Crystal record: SiTe3S (Cm)

SiTe3S was derived from GeTe3S (Cm; itself made from As2Te3 by substitution) by replacing Ge by Si.

Structure relaxed by rev-vdW-DF2 in the program VASP.

Computing times, on virtual CPUs of a shared server
Method | k-points | One run
rev-vdW-DF2 (VASP) | 8×8×3 | 2.9 min on 12 CPUs
r2SCAN (VASP) | 8×8×3 | 2.1 min on 8 CPUs
One run is the wall time to compute the 10-atom cell from scratch, at fixed geometry with those k-points, plus any analysis of its bands, orbitals and charges, which differs between methods.

An atom moved by 0.8 Å as the cell relaxed, so its bonds may not be those that it was built with. The density of states is a broadened average over interpolated bands, and can be 20% or more from the value at the Fermi level itself. The formation energy's elemental references include the S8 molecule.

{"space_group": "Cm (No. 8)", "abc_angstrom": [13.171, 3.914, 11.763], "angles": [90, 113.12, 90], "sites": [["S", "2a", 0.5379, 0, 0.4858], ["S", "2a", 0.8039, 0, 0.7725], ["Si", "2a", 0.396, 0, 0.543], ["Si", "2a", 0.2241, 0, 0.1633], ["Te", "2a", 0.0478, 0, 0.2386], ["Te", "2a", 0.9772, 0, 0.7258], ["Te", "2a", 0.7836, 0, 0.3676], ["Te", "2a", 0.1744, 0, 0.6272], ["Te", "2a", 0.3973, 0, 0.0823], ["Te", "2a", 0.6578, 0, 0.994]]}

Property | rev-vdW-DF2
Formation energy (eV/atom) | 0.036
Volume per atom (Å³) | 27.88
Density of states at E_F (states/eV per atom) | 0.31

It has no band gap in rev-vdW-DF2, and the states at the Fermi level are mainly Te p.

In rev-vdW-DF2 it is unstable against its elements.